Orthorhombic Lu4Se3O4 from first principles

This crystal was derived from La4Se3O4 (Amm2) by replacing La by Lu.

The geometry is from HSE06 (our DFT code, 420 eV cutoff) under symmetry constraints. Values from r2SCAN (our DFT code) and the machine-learned potential MACE-MPA-0 follow a separate relaxation.

Computing times, on virtual CPUs of a shared AMD EPYC server
Method | k-points | One run
HSE06 (our DFT code) | 3×6×6 | 94 s on 4 CPUs
r2SCAN (our DFT code) | 3×6×6 | 93 s on 1 CPU
r2SCAN+D3(BJ)-ATM (our DFT code) | 3×6×6 | 67 s on 1 CPU
OFR2 (VASP) | 3×6×6 | not given
PBEsol0 (our DFT code) | 2×4×4 | 91 s on 2 CPUs
MACE-MPA-0 | n/a | under 1 s on 1 CPU
One run is the wall time to compute the 11-atom cell from scratch, at fixed geometry with those k-points, plus any analysis of its bands, orbitals and charges, which differs between methods. Semilocal runs correct the energies, forces and stresses of PBEsol0 (our DFT code) for a coarse k-mesh, and a single run's time leaves them out.

A machine-learned potential finds that this structure, once disturbed, distorts and gains at least 17 meV per atom. A review of the runs doubts the band gap, as the k-mesh, or the interpolation on it, may be too coarse.

data_Lu4Se3O4
_symmetry_space_group_name_H-M 'Amm2'
_symmetry_Int_Tables_number 38
_cell_length_a 8.214
_cell_length_b 3.762
_cell_length_c 12.221
_cell_angle_alpha 90
_cell_angle_beta 90
_cell_angle_gamma 90
loop_
_atom_site_label
_atom_site_fract_x
_atom_site_fract_y
_atom_site_fract_z
O1 0 0 0.5963
O2 0.5 0 0.6157
O3 0.2461 0 0.0855
Se1 0 0 0.3229
Se2 0.3498 0 0.3525
Lu1 0 0 0.0081
Lu2 0.5 0 0.0197
Lu3 0.2403 0 0.68

Property | Method and value
Band gap (eV) | HSE06 gives 1.56, r2SCAN gives 1.03
Formation energy (eV/atom) | HSE06 gives −2.916, r2SCAN gives −3.036, MACE-MPA-0 gives −2.912
Volume per atom (Å³) | HSE06 gives 17.17, r2SCAN gives 17.02, MACE-MPA-0 gives 17.00
Harmonic-mean electron mass (m_e) | r2SCAN gives 0.127
Harmonic-mean hole mass (m_e) | r2SCAN gives 0.16
Highest TO phonon at Γ (cm⁻¹) | MACE-MPA-0 gives 437

The hybrid PBEsol0 in our DFT code disagrees on the band gap, giving 2.58 eV. Local-orbital PBEsol in the program CP2K disagrees on the band gap, giving 0.61 eV.

At 0 K, PBEsol in our DFT code finds almost no stiffness against one strain.